Crystal record: Nb2CrFe2Ru (C2/m)

Nb2CrFe2Ru was derived from Nb2CrFe3 (R-3m) by replacing 33.3% of the Fe by Ru in an ordered pattern.

Method
We optimised the atoms and lattice with plane-wave PBEsol in VASP, keeping the symmetry. For comparison we relaxed it with the machine-learned potential PET-OMat-S.

Computing times, on virtual CPUs of a shared Intel Xeon server
Method | k-points | One run
PBEsol (VASP) | 10×10×10 | not given
r2SCAN (VASP) | 10×10×10 | not given
SCAN+rVV10 (VASP) | 10×10×10 | not given
RPA@PBEsol (VASP) | n/a | not given
PET-OMat-S | n/a | under 1 s on 1 CPU
PBEsol+DMFT (w2dynamics) | 8×8×8 | 17 min on 16 CPUs
One run is the wall time to compute the 6-atom cell from scratch, at fixed geometry with those k-points, plus any analysis of its bands, orbitals and charges, which differs between methods. The RPA's time for a cell covers about twenty starts of its program, on the primitive cell and several k-meshes, which count as one run. DMFT's k-points and times are for primitive cells, which can have fewer atoms, and one run covers its bands and all the iterations of its loop.

The density of states is a broadened average over interpolated bands, and can be 20% or more from the value at the Fermi level itself. Bulk Nb2CrFe2Ru was computed with parallel spins. At its relaxed geometry under PBEsol, one antiparallel start ends within 15 meV per magnetic atom, so the true order is left open.

Properties
Property | Method and value
Formation energy (eV/atom) | PBEsol gives −0.146, PET-OMat-S gives −0.101
Spin moment per atom (μB) | PBEsol gives 0.17
Volume per atom (Å³) | PBEsol gives 13.32, PET-OMat-S gives 13.92
Bulk modulus (GPa) | PET-OMat-S gives 169
Density of states within 0.4 eV of E_F (states/eV per atom) | PBEsol gives 1.23

It has no band gap in PBEsol, and the states at the Fermi level are mainly Fe d and Nb d. Dynamical mean-field theory (PBEsol+DMFT in w2dynamics; U = 4.5 eV and J = 0.7 eV on Cr d; U = 6.6 eV and J = 0.82 eV on Fe d; U = 3 eV and J = 0.48 eV on Nb d; U = 4.7 eV and J = 0.62 eV on Ru d) describes the paramagnet at 600 K. Such results depend on U and J. The paramagnet is a Fermi liquid. It has a mass enhancement of 1.5 and no large unscreened d moment.

Stability
At 0 K, PET-OMat-S finds no imaginary vibration in a supercell of 48 atoms. The RPA's numerical error is about 5 meV per atom in a crystal with a clear gap and 15 in one without (40 in a magnetic metal), or at times three times that, so it doesn't resolve smaller differences. Its formation energies count from magnetic elements whose own energies can be 0.1 to 0.2 eV per atom off. In RPA@PBEsol (VASP), at the PBEsol geometry and so with some strain energy, this crystal's formation energy from the elements is −0.080 eV/atom, and its energy of mixing from Nb2CrFe3 and Nb2CrRu3 in the R-3m structure is 1.3 meV/atom.

Structure
The crystal is monoclinic (C2/m). Its primitive cell in extended XYZ format, in Å:
6
Lattice="2.4234 1.4106 3.8175 -2.4234 1.4106 3.8175 0 -2.8982 3.8463" pbc="T T T"
Cr 0 0 0
Ru 0 -1.449 1.923
Fe 1.212 0.705 1.909
Fe -1.212 0.705 1.909
Nb 0 0.005 4.292
Nb 0 -0.082 7.189